Relaxed structures: MgBeSi2As4

In MgBeSi2As4, one Si atom in 16 (site 2 of 2) was replaced by Sn or Sb. All runs used one cell of 64 atoms, in which the atoms and the lattice relaxed.

Sn substituting for Si (site 2 of 2) in MgBeSi2As4 (I-4), 1 in 16, relaxed in r2SCAN:
{"group": "I-4", "cell": {"a": 11.193, "c": 21.821}, "sites": [["As", "8g", 0.1131, 0.6308, 0.5588], ["As", "8g", 0.1135, 0.1314, 0.0572], ["As", "8g", 0.1155, 0.6295, 0.0581], ["As", "8g", 0.1163, 0.1264, 0.5573], ["As", "8g", 0.1187, 0.3662, 0.1917], ["As", "8g", 0.1192, 0.8644, 0.6921], ["As", "8g", 0.1201, 0.8648, 0.1914], ["As", "8g", 0.1327, 0.3543, 0.6866], ["Be", "2a", 0, 0, 0], ["Be", "2b", 0, 0, 0.5], ["Be", "4f", 0, 0.5, 0.5002], ["Be", "8g", 0.2459, 0.7471, 0.2502], ["Mg", "8g", 0.0009, 0.2501, 0.3743], ["Mg", "8g", 0.001, 0.2471, 0.8773], ["Si", "2c", 0, 0.5, 0.25], ["Si", "4e", 0, 0, 0.2497], ["Si", "8g", 0.0003, 0.7495, 0.1247], ["Si", "8g", 0.0025, 0.2459, 0.6239], ["Si", "8g", 0.2487, 0.7499, 0.5004], ["Sn", "2d", 0, 0.5, 0.75]]}

Sn substituting for Si (site 2 of 2) in MgBeSi2As4 (I-4), 1 in 16, relaxed in PBEsol:
{"group": "I-4", "cell": {"a": 11.158, "c": 21.781}, "sites": [["As", "8g", 0.112, 0.6302, 0.5584], ["As", "8g", 0.1127, 0.1308, 0.0567], ["As", "8g", 0.1148, 0.6285, 0.0578], ["As", "8g", 0.1157, 0.1255, 0.557], ["As", "8g", 0.1195, 0.3654, 0.1921], ["As", "8g", 0.1197, 0.8633, 0.6926], ["As", "8g", 0.1208, 0.8641, 0.1917], ["As", "8g", 0.1343, 0.3537, 0.6868], ["Be", "2a", 0, 0, 0], ["Be", "2b", 0, 0, 0.5], ["Be", "4f", 0, 0.5, 0.5001], ["Be", "8g", 0.2458, 0.747, 0.2499], ["Mg", "8g", 0.0011, 0.25, 0.3741], ["Mg", "8g", 0.0014, 0.2469, 0.8776], ["Si", "2c", 0, 0.5, 0.25], ["Si", "4e", 0, 0, 0.2497], ["Si", "8g", 0.0003, 0.7494, 0.1247], ["Si", "8g", 0.0028, 0.2461, 0.6239], ["Si", "8g", 0.2486, 0.75, 0.5005], ["Sn", "2d", 0, 0.5, 0.75]]}

Sb substituting for Si (site 2 of 2) in MgBeSi2As4 (I-4), 1 in 16, relaxed in r2SCAN:
{"group": "I-4", "cell": {"a": 11.209, "c": 21.83}, "sites": [["As", "8g", 0.1121, 0.6312, 0.5592], ["As", "8g", 0.1137, 0.1317, 0.0568], ["As", "8g", 0.1152, 0.6296, 0.0583], ["As", "8g", 0.117, 0.1254, 0.5568], ["As", "8g", 0.1187, 0.8645, 0.692], ["As", "8g", 0.119, 0.3663, 0.1917], ["As", "8g", 0.1195, 0.8648, 0.1911], ["As", "8g", 0.1379, 0.3496, 0.6852], ["Be", "2a", 0, 0, 0], ["Be", "2b", 0, 0, 0.5], ["Be", "4f", 0, 0.5, 0.5002], ["Be", "8g", 0.2443, 0.746, 0.2496], ["Mg", "8g", 0.0011, 0.2502, 0.3742], ["Mg", "8g", 0.0016, 0.2466, 0.8777], ["Sb", "2d", 0, 0.5, 0.75], ["Si", "2c", 0, 0.5, 0.25], ["Si", "4e", 0, 0, 0.2497], ["Si", "8g", 0.0006, 0.2505, 0.1247], ["Si", "8g", 0.0037, 0.2444, 0.6236], ["Si", "8g", 0.2485, 0.7499, 0.5008]]}

Sb substituting for Si (site 2 of 2) in MgBeSi2As4 (I-4), 1 in 16, relaxed in PBEsol:
{"group": "I-4", "cell": {"a": 11.174, "c": 21.763}, "sites": [["As", "8g", 0.1112, 0.6304, 0.5586], ["As", "8g", 0.1129, 0.131, 0.0564], ["As", "8g", 0.1145, 0.6286, 0.058], ["As", "8g", 0.1164, 0.1247, 0.5566], ["As", "8g", 0.1192, 0.8633, 0.6925], ["As", "8g", 0.12, 0.3655, 0.1921], ["As", "8g", 0.1201, 0.864, 0.1914], ["As", "8g", 0.1388, 0.3498, 0.6857], ["Be", "2a", 0, 0, 0], ["Be", "2b", 0, 0, 0.5], ["Be", "4f", 0, 0.5, 0.5], ["Be", "8g", 0.2444, 0.7459, 0.2491], ["Mg", "8g", 0.0012, 0.25, 0.374], ["Mg", "8g", 0.0023, 0.2463, 0.878], ["Sb", "2d", 0, 0.5, 0.75], ["Si", "2c", 0, 0.5, 0.25], ["Si", "4e", 0, 0, 0.2496], ["Si", "8g", 0.0007, 0.2507, 0.1247], ["Si", "8g", 0.0036, 0.2448, 0.6236], ["Si", "8g", 0.2486, 0.75, 0.5008]]}
